Relaxed structures: Pt2GeSi

Films of Pt2GeSi with (010) faces were cut to different thicknesses. Each has the bulk's composition, and bare surfaces. Indices refer to the conventional cell of the ordered crystal (P21/m). The in-plane lattice was held at the bulk's, and all atoms relaxed.

The (010) surface of Pt2GeSi (P21/m), 3.6 Å film, relaxed in PBEsol (GPAW):
8
Lattice="6.05 0.0009 0 -0.0265 5.6612 0 0 0 14.8216" pbc="T T F"
Ge -0.02 4.246 5.919
Si 3.018 1.416 6.224
Pt 4.563 0.002 7.407
Pt 1.474 2.83 7.407
Pt 4.55 2.833 7.414
Pt 1.461 5.66 7.415
Si 3.005 4.246 8.598
Ge -0.007 1.415 8.903
